Relaxed structures: MoRu7

One point defect at a time was put into MoRu7: Mo vacancy; Ru vacancy (site 4 of 4). The perfect cell has 32 atoms. Its lattice was held, and the atoms relaxed.

MoRu7 (Cmm2), relaxed in PBEsol:
{"group": "Cmm2", "cell": {"a": 5.413, "b": 8.545, "c": 4.688}, "sites": [["Mo", "2b", 0, 0.5, 0.3349], ["Ru", "2a", 0, 0, 0.3371], ["Ru", "4c", 0.25, 0.25, 0.1666], ["Ru", "4d", 0.2468, 0, 0.8295], ["Ru", "4e", 0, 0.2498, 0.6679]]}

A neutral Mo vacancy in MoRu7 (Cmm2), 32-atom cell, relaxed in PBEsol:
{"group": "Fmm2", "cell": {"a": 10.826, "b": 17.09, "c": 9.376}, "sites": [["Mo", "4a", 0, 0, 0.0818], ["Mo", "8b", 0.25, 0.25, 0.0849], ["Ru", "8c", 0, 0.1241, 0.9143], ["Ru", "8c", 0, 0.1253, 0.4208], ["Ru", "8c", 0, 0.2486, 0.0813], ["Ru", "8d", 0.1227, 0, 0.3386], ["Ru", "8d", 0.1252, 0, 0.8324], ["Ru", "8d", 0.2495, 0, 0.0824], ["Ru", "16e", 0.1221, 0.1248, 0.6643], ["Ru", "16e", 0.1234, 0.2497, 0.3346], ["Ru", "16e", 0.1246, 0.1241, 0.1666], ["Ru", "16e", 0.2494, 0.124, 0.4161]]}

A neutral Ru vacancy (site 4 of 4) in MoRu7 (Cmm2), 32-atom cell, relaxed in PBEsol:
{"group": "Fmm2", "cell": {"a": 10.826, "b": 17.09, "c": 9.376}, "sites": [["Mo", "8c", 0, 0.2485, 0.8327], ["Mo", "8d", 0.2485, 0, 0.3358], ["Ru", "4a", 0, 0, 0.8317], ["Ru", "8b", 0.25, 0.25, 0.3329], ["Ru", "8c", 0, 0.1243, 0.1705], ["Ru", "8c", 0, 0.1243, 0.6649], ["Ru", "8d", 0.1236, 0, 0.5846], ["Ru", "8d", 0.1239, 0, 0.0833], ["Ru", "16e", 0.1226, 0.1254, 0.4149], ["Ru", "16e", 0.1242, 0.1248, 0.9158], ["Ru", "16e", 0.126, 0.25, 0.5844], ["Ru", "16e", 0.2486, 0.125, 0.167]]}
